Relaxed structures: TiCrSe2

Films of TiCrSe2 with (11-20) faces were cut to different thicknesses. Each has the bulk's composition, and bare surfaces. The in-plane lattice was held at the bulk's, and all atoms relaxed.

The (11-20) surface of TiCrSe2 (P-3m1), 3.6 Å film, spin-polarized, relaxed in PBEsol (GPAW):
8
Lattice="6.1062 0 0 0 6.1749 0 0 0 14.7852" pbc="T T F"
Se 4.557 1.544 6.172
Se 1.549 4.631 6.172
Cr 0 0 7.392
Ti 3.053 0 7.393
Cr 0 3.087 7.393
Ti 3.053 3.087 7.393
Se 1.549 1.544 8.614
Se 4.557 4.631 8.614

The (11-20) surface of TiCrSe2 (P-3m1), 5.4 Å film, spin-polarized, relaxed in PBEsol (GPAW):
12
Lattice="6.1062 0 0 0 6.1749 0 0 0 16.5704" pbc="T T F"
Se 4.574 1.103 6.364
Se 1.532 5.072 6.364
Cr 0 3.087 6.582
Ti 3.053 3.087 6.861
Cr 0 0 8.285
Ti 3.053 0 8.285
Se 1.444 1.957 8.285
Se 4.663 4.218 8.285
Ti 3.053 3.087 9.71
Cr 0 3.087 9.989
Se 4.574 1.103 10.206
Se 1.532 5.072 10.206

The (11-20) surface of TiCrSe2 (P-3m1), 7.1 Å film, spin-polarized, relaxed in PBEsol (GPAW):
16
Lattice="6.1062 0 0 0 6.1749 0 0 0 18.3556" pbc="T T F"
Se 4.5 1.184 6.26
Se 1.606 4.991 6.26
Cr 0 3.087 6.702
Ti 3.053 3.087 7.013
Cr 0 0 7.882
Ti 3.053 0 8.235
Se 1.428 1.996 8.434
Se 4.678 4.179 8.434
Se 4.678 1.092 9.922
Se 1.428 5.083 9.922
Ti 3.053 3.087 10.12
Cr 0 3.087 10.473
Ti 3.053 0 11.343
Cr 0 0 11.654
Se 1.606 1.903 12.095
Se 4.5 4.272 12.095
